Relaxed structures: CdZn5O6

One point defect at a time was put into CdZn5O6: Cd vacancy; Zn vacancy (site 3 of 5). The perfect cell has 48 atoms. Its lattice was held, and the atoms relaxed.

A neutral Cd vacancy in CdZn5O6 (P3m1), 48-atom cell, spin-polarized, relaxed in PBEsol:
47
Lattice="6.537 0 0 -3.2685 5.6612 0 0 0 16.0967" pbc="T T T"
Zn 1.543 0.88 0.089
Zn 4.752 0.899 0.071
Zn -0.014 3.647 0.068
Zn 3.26 3.756 0.132
O 1.589 0.903 2.104
O 4.841 0.893 2.106
O -0.005 3.728 2.106
O 3.238 3.758 2.144
Zn 1.618 2.79 2.735
Zn 4.883 2.791 2.693
Zn -0.049 5.608 2.729
Zn 3.214 5.644 2.736
O 6.522 0 4.735
O -1.627 2.824 4.711
O 1.648 2.82 4.736
O -0.013 5.649 4.732
Zn 1.622 0.934 5.367
Zn 4.887 0.946 5.364
Zn 0.007 3.758 5.358
Zn 3.286 3.772 5.36
O 0.066 3.786 7.348
O 1.634 0.962 7.355
O 4.905 0.98 7.356
O 3.335 3.81 7.354
Zn -0.008 0.033 8.023
Zn 3.271 0.016 7.98
Zn -1.57 2.866 8.022
Zn 1.713 2.851 7.994
O 3.226 0.027 9.947
O 6.47 0.087 10.007
O -1.461 2.911 10.006
O 1.846 2.864 9.967
Zn 1.61 0.996 10.637
Zn 0.22 3.823 10.643
Zn 4.799 1.048 10.662
Zn 3.444 3.88 10.7
O 4.226 1.06 12.55
O 0.926 4.065 12.457
O 1.308 1.037 12.575
O 3.884 4.034 12.624
Cd 5.974 0.146 13.361
Cd 2.478 2.615 13.427
Cd -0.732 5.025 13.39
O 1.665 2.758 15.583
O -0.126 5.543 15.552
O 3.148 5.627 15.581
O 4.849 2.776 15.737

A neutral Zn vacancy (site 3 of 5) in CdZn5O6 (P3m1), 48-atom cell, spin-polarized, relaxed in PBEsol:
{"group": "P3m1", "cell": {"a": 6.537, "c": 16.097}, "sites": [["Cd", "1c", "2/3", "1/3", 0.8339], ["Cd", "3d", 0.1666, 0.3333, 0.8383], ["O", "1a", 0, 0, 0.1348], ["O", "1a", 0, 0, 0.4574], ["O", "1a", 0, 0, 0.7758], ["O", "1c", "2/3", "1/3", 0.2957], ["O", "1c", "2/3", "1/3", 0.6281], ["O", "1c", "2/3", "1/3", 0.9716], ["O", "3d", 0.0047, 0.5024, 0.7751], ["O", "3d", 0.0265, 0.5132, 0.4549], ["O", "3d", 0.1665, 0.3329, 0.6172], ["O", "3d", 0.1665, 0.333, 0.2953], ["O", "3d", 0.1666, 0.3331, 0.9742], ["O", "3d", 0.5002, 0.0005, 0.1343], ["Zn", "1a", 0, 0, 0.0131], ["Zn", "1a", 0, 0, 0.3339], ["Zn", "1a", 0, 0, 0.6549], ["Zn", "1c", "2/3", "1/3", 0.1736], ["Zn", "3d", 0.1668, 0.3337, 0.1736], ["Zn", "3d", 0.1669, 0.3338, 0.4941], ["Zn", "3d", 0.5008, 0.0016, 0.0123], ["Zn", "3d", 0.5011, 0.0023, 0.3363], ["Zn", "3d", 0.5017, 0.0035, 0.6528]]}
